Monoclinic AgAuGe2Se2S4 from first principles

This crystal was modelled from AgGeSeS2 (C2/m) by replacing 50% of the Ag by Au in an ordered pattern.

How was it computed?
Our DFT code relaxed the cell in rVV10, with our DFT code's soft PAW datasets, plane waves to 420 eV, Gaussian smearing of 0.1 eV. A copy was also relaxed with the hybrid HSE06+D3(BJ) (our DFT code).

Computing times, on virtual CPUs of a shared Intel Xeon server
Method | k-points | One run
rVV10 (our DFT code) | 8×8×3 | 3 min on 2 CPUs
r2SCAN+D3(BJ) (our DFT code) | 8×8×3 | 5.1 min on 1 CPU
HSE06+D3(BJ) (our DFT code) | 8×8×3 | 4.1 min on 8 CPUs
One run is the wall time to compute the 10-atom cell from scratch, at fixed geometry with those k-points, plus any analysis of its bands, orbitals and charges, which differs between methods.

The formation energy's elemental references include the S8 molecule. HSE06+D3(BJ) (our DFT code): In tests on layered crystals, this functional made a layer's own lattice about 1% too small, and put the layers about 3% too close. HSE06+D3(BJ) tends to make a metal's bands too wide and its moments too large, so a GGA is often nearer to measurement. The density of states is a broadened average over interpolated bands, and can be 20% or more from the value at the Fermi level itself. The geometry comes from the rVV10 functional, which tends to make lattice constants too large, by up to about 3%.

Where are the atoms?
{"space_group": "Cm (No. 8)", "abc_angstrom": [13.607, 3.655, 9.762], "angles": [90, 95.56, 90], "sites": [["S", "2a", 0.8494, 0, 0.0765], ["S", "2a", 0.1311, 0, 0.9396], ["S", "2a", 0.6656, 0, 0.6068], ["S", "2a", 0.3403, 0, 0.4007], ["Ge", "2a", 0.5927, 0, 0.8], ["Ge", "2a", 0.4164, 0, 0.1978], ["Se", "2a", 0.5912, 0, 0.2307], ["Se", "2a", 0.4111, 0, 0.7522], ["Au", "2a", 0.8907, 0, 0.5639], ["Ag", "2a", 0.1114, 0, 0.4318]]}

What does the calculation predict?
Method | Formation energy (eV/atom) | Volume per atom (Å³) | Density of states within 0.4 eV of E_F (states/eV per atom)
rVV10 | −0.203 | 24.16 | 0.43
HSE06+D3(BJ) | −0.208 | 22.62 | 0.28

It has no band gap in rVV10. It has none in HSE06+D3(BJ) either. BEEF-vdW in the program VASP disagrees on the volume per atom, giving 26.68 Å³.

What is known of its stability?
At 0 K, rVV10 finds no imaginary vibration at the zone centre.